Relaxed structures: Nb2CSn

In Nb2CSn, one C atom in 8 was replaced by B, O or P. All runs used one cell of 32 atoms, in which the atoms and the lattice relaxed.

B substituting for C in Nb2CSn (P63/mmc), 1 in 8, relaxed in PBEsol (VASP):
{"group": "P-3m1", "cell": {"a": 6.466, "c": 13.773}, "sites": [["B", "1a", 0, 0, 0], ["C", "1b", 0, 0, 0.5], ["C", "3e", 0, 0.5, 0], ["C", "3f", 0, 0.5, 0.5], ["Nb", "2d", "1/3", "2/3", 0.5828], ["Nb", "2d", "1/3", "2/3", 0.9173], ["Nb", "6i", 0.1667, 0.3333, 0.4174], ["Nb", "6i", 0.1693, 0.3386, 0.0848], ["Sn", "2d", "1/3", "2/3", 0.2517], ["Sn", "6i", 0.1668, 0.3336, 0.7497]]}

O substituting for C in Nb2CSn (P63/mmc), 1 in 8, relaxed in PBEsol (VASP):
{"group": "P-3m1", "cell": {"a": 6.478, "c": 13.664}, "sites": [["C", "1b", 0, 0, 0.5], ["C", "3e", 0, 0.5, 0], ["C", "3f", 0, 0.5, 0.5], ["Nb", "2d", "1/3", "2/3", 0.5823], ["Nb", "2d", "1/3", "2/3", 0.917], ["Nb", "6i", 0.1665, 0.3331, 0.4169], ["Nb", "6i", 0.1686, 0.3372, 0.0821], ["O", "1a", 0, 0, 0], ["Sn", "2d", "1/3", "2/3", 0.2484], ["Sn", "6i", 0.1665, 0.333, 0.7505]]}

P substituting for C in Nb2CSn (P63/mmc), 1 in 8, relaxed in PBEsol (VASP):
{"group": "P-3m1", "cell": {"a": 6.551, "c": 13.699}, "sites": [["C", "1b", 0, 0, 0.5], ["C", "3e", 0, 0.5, 0], ["C", "3f", 0, 0.5, 0.5], ["Nb", "2d", "1/3", "2/3", 0.5814], ["Nb", "2d", "1/3", "2/3", 0.9173], ["Nb", "6i", 0.1662, 0.3324, 0.4183], ["Nb", "6i", 0.1789, 0.3579, 0.0877], ["P", "1a", 0, 0, 0], ["Sn", "2d", "1/3", "2/3", 0.2554], ["Sn", "6i", 0.1677, 0.3355, 0.749]]}
